Magnetic moments of SrTmMnO4 (Pbcn)

The starting structure is that of SrLaCoO4 (Pbcn), with La replaced by Tm, and Co replaced by Mn.

VASP relaxed the atoms and the lattice in PBE+U, with PBE PAW potentials (O, Mn_pv, Sr_sv, Tm_3), a 520 eV cutoff, Gaussian smearing of 0.05 eV, U = 3.9 eV on Mn d and 5×2×4 k-points along the computed cell's own vectors. r2SCAN was run once at that geometry, with no U, from the same starting spins. The spins are collinear and spin–orbit coupling is left out, so no moment has an orbital part. An atom's moment is the part within a sphere round it, so the atoms' moments needn't add up to the cell's. In a test, such moments on V to Ni lay typically 0.2 to 0.4 μB from measured ordered moments. In a test, a search of spin orders like the one below ended with antiparallel spins for three in four known antiferromagnets, and with parallel ones for seven in eight ferromagnets.

Computing times, on virtual CPUs of a shared Intel Xeon server
Method | k-points | Work | Runs | Total CPU time
PBE+U (VASP) | 5×2×4 | 1 cell of 28 atoms, relaxed | 4 | 3.3 h
r2SCAN (VASP) | 5×2×4 | 1 cell of 28 atoms, fixed geometry | 1 | 96 min
A total includes any relaxation, mostly from another method's geometry, and further runs for band edges, spin states, other properties or references, whose cells and meshes can differ.

A machine-learned potential finds that the relaxed structure, once disturbed, distorts and gains about 40 meV per atom or more. The 4f electrons of Tm are frozen in the core, as in Tm³⁺, so no computed moment includes theirs. By Hund's rules the free ion has 7 μB, from spin and orbit together, and a crystal's field can lower that. The PBE+U formation energy is against the pure elements, each relaxed by the same method but with no U on Mn. It includes the fitted corrections of Wang et al. (2021) that the Materials Project uses: −0.687 eV for each O and −1.668 eV for each Mn. In a test on known compounds, such values lay typically 0.05 eV per atom from measured enthalpies, and over 0.18 in one case of ten. It doesn't show whether the crystal is stable against other compounds.

The crystal is orthorhombic, Pbcn (No. 60), with a = 5.156 Å, b = 13.458 Å, c = 5.232 Å. These and the sites are of the conventional cell, and the computed one has 28 atoms.

Element | Site | Position | Spin moment in PBE+U, without the 4f electrons of Tm (μB) | Spin moment in r2SCAN, without the 4f electrons of Tm (μB)
O | 4c | 0, 0.0652, 1/4 | 0.03 | 0.04
O | 4c | 0, 0.4184, 1/4 | 0.06 | 0.09
O | 8d | 0.3106, 0.2709, 0.0571 | −0.01 | 0.03
Mn | 4c | 0, 0.2571, 1/4 | 3.77 | 3.65
Sr | 4c | 0, 0.6039, 1/4 | 0.00 | 0.00
Tm | 4c | 0, 0.0963, 3/4 | 0.02 | 0.02

Net spin moment of the 28-atom cell, without the 4f electrons of Tm: PBE+U gives 16.00 μB, r2SCAN gives 16.00 μB
Formation energy: PBE+U gives −2.982 eV/atom
Volume: PBE+U gives 12.97 Å³ per atom

In PBE+U the state given has parallel spins, and a gap at the computed k-points. Its spins started with sizes of 5 μB on Mn. The crystal was first relaxed from a start with parallel spins, and two other patterns of signs were then tried at that geometry. The first state is the one given. The nearest other had antiparallel spins that cancel, and lay within 1 meV per atom of Mn of it, above or below. So small a difference leaves the true order open. The relaxation kept the symmetry of the atoms and their starting spins. Any distortions of under 0.02 Å were then averaged out.